Magnetic moments of Fe2TaNbO8 (Imm2)

The starting structure is that of FeTaO4 (Cm), with the Ta on one of its sites replaced by Nb.

Method
VASP relaxed the atoms and the lattice in PBE+U, with PBE PAW potentials (O, Fe_pv, Nb_pv, Ta_pv), a 520 eV cutoff, Gaussian smearing of 0.05 eV, U = 5.3 eV on Fe d and 5×5×5 k-points along the computed cell's own vectors. r2SCAN was run once at that geometry, with no U, from the same starting spins. The spins are collinear and spin–orbit coupling is left out, so no moment has an orbital part. An atom's moment is the part within a sphere round it, so the atoms' moments needn't add up to the cell's. In a test, such moments on V to Ni lay typically 0.2 to 0.4 μB from measured ordered moments. In a test, a search of spin orders like the one below ended with antiparallel spins for three in four known antiferromagnets, and with parallel ones for seven in eight ferromagnets.

Computing times, on virtual CPUs of a shared Intel Xeon server
Method | k-points | Work | Runs | Total CPU time
PBE+U (VASP) | 5×5×5 | 1 cell of 12 atoms, relaxed | 7 | 72 min
r2SCAN (VASP) | 5×5×5 | 1 cell of 12 atoms, fixed geometry | 1 | 14 min
A total includes any relaxation, mostly from another method's geometry, and further runs for band edges, spin states, other properties or references, whose cells and meshes can differ.

The PBE+U formation energy is against the pure elements, each relaxed by the same method but with no U on Fe. It includes the fitted corrections of Wang et al. (2021) that the Materials Project uses: −0.687 eV for each O and −2.256 eV for each Fe. In a test on known compounds, such values lay typically 0.05 eV per atom from measured enthalpies, and over 0.18 in one case of ten. It doesn't show whether the crystal is stable against other compounds.

Results
Net spin moment of the 12-atom cell: PBE+U gives 0.00 μB, r2SCAN gives 0.00 μB
Formation energy: PBE+U gives −2.564 eV/atom
Volume: PBE+U gives 11.52 Å³ per atom

In PBE+U the state given has antiparallel spins that cancel, and a gap at the computed k-points. Its spins started with sizes of 5 μB on Fe. The crystal was first relaxed from a start with parallel spins, and two other patterns of signs were then tried at that geometry. The lower lay 65 meV per atom of Fe below the first state, so it was relaxed in its turn and is the one given. The first had parallel spins, with a net moment of 10.00 μB for this cell. An order that wasn't tried may lie lower. The relaxation kept the symmetry of the atoms and their starting spins. Any distortions of under 0.02 Å were then averaged out. The crystal started in the space group Cm and ended in Imm2. That change may belong to this one state at 0 K, and need not be seen in a sample.

Structure
The crystal is orthorhombic (Imm2). Its 12-atom cell in fractional coordinates:
a, b, c = 5.651, 5.651, 6.14 Å; α, β, γ = 122.91°, 122.91°, 72.85°
O 0.1951 0.1951 0.9486
O 0.698 0.302 0.0021
O 0.302 0.698 0.0021
O 0.8049 0.8049 0.5584
O 0.1977 0.1977 0.439
O 0.6982 0.3018 0.4926
O 0.3018 0.6982 0.4926
O 0.8023 0.8023 0.0437
Fe 0.5 0.5 0.7518
Fe 0 0 0.4981
Nb 0.5 0.5 0.2621
Ta 0 0 0.0088

Spin moments in μB, in the same order of atoms:
PBE+U: −0.07 0.08 0.08 −0.07 −0.01 0.01 0.01 −0.01 4.30 −4.30 −0.03 0.02
r2SCAN: −0.09 0.10 0.10 −0.09 −0.01 0.00 0.00 −0.01 4.11 −4.11 −0.04 0.03